Computed properties of Li2BiSbSe4 (P2/m)

This crystal was built from Li2BiSbS4 (P2/m) by replacing S by Se.

How was it computed?
The geometry is from r2SCAN (our DFT code, 500 eV cutoff) under symmetry constraints. Single-point runs followed with the hybrid HSE06 (our DFT code). Values from PBEsol (our DFT code) follow a separate relaxation.

Computing times, on virtual CPUs of a shared AMD EPYC server
Method | k-points | One run
r2SCAN (our DFT code) | 4×6×4 | 56 s on 1 CPU
PBEsol (our DFT code) | 4×6×4 | 34 s on 1 CPU
r2SCAN+D3(BJ) (our DFT code) | 4×6×4 | 25 s on 1 CPU
TASK (VASP) | 4×6×4 | not given
HSE06 (our DFT code) | 2×4×2 | 38 s on 1 CPU
HISS+SOC (our DFT code) | 2×4×2 | 2.9 min on 2 CPUs
One run is the wall time to compute the 8-atom cell from scratch, at fixed geometry with those k-points, plus any analysis of its bands, orbitals and charges, which differs between methods.

Spin-orbit coupling is left out of the properties listed below, though the crystal holds Bi and Sb.

Where are the atoms?
data_Li2BiSbSe4
_symmetry_space_group_name_H-M 'P2/m'
_symmetry_Int_Tables_number 10
_cell_length_a 6.998
_cell_length_b 4.082
_cell_length_c 7.068
_cell_angle_alpha 90
_cell_angle_beta 109.65
_cell_angle_gamma 90
loop_
_atom_site_label
_atom_site_fract_x
_atom_site_fract_y
_atom_site_fract_z
Li1 0 0 0
Li2 0 0.5 0.5
Se1 0.2382 0 0.741
Se2 0.2413 0.5 0.2522
Sb1 0.5 0 0.5
Bi1 0.5 0.5 0

What is known of its stability?
At 0 K, r2SCAN finds it unstable, with imaginary vibration at the zone centre (down to 46i cm⁻¹), though PBEsol finds no imaginary vibration at the zone centre.

What does the calculation predict?
Property | Method and value
Band gap (eV) | r2SCAN gives 1.08, HSE06 gives 1.28, PBEsol gives 0.67
Formation energy (eV/atom) | r2SCAN gives −0.757, PBEsol gives −0.685
Volume per atom (Å³) | r2SCAN gives 23.77, PBEsol gives 22.90
Bulk modulus (GPa) | PBEsol gives 42
Harmonic-mean electron mass (m_e) | r2SCAN gives 0.207, PBEsol gives 0.169
Harmonic-mean hole mass (m_e) | r2SCAN gives 0.81, PBEsol gives 0.73

In r2SCAN the gap is nearly direct; the valence edge is mainly Se p; the conduction edge is mainly Sb p, Bi p and Se s. TASK in the program VASP disagrees on the band gap, giving 1.66 eV.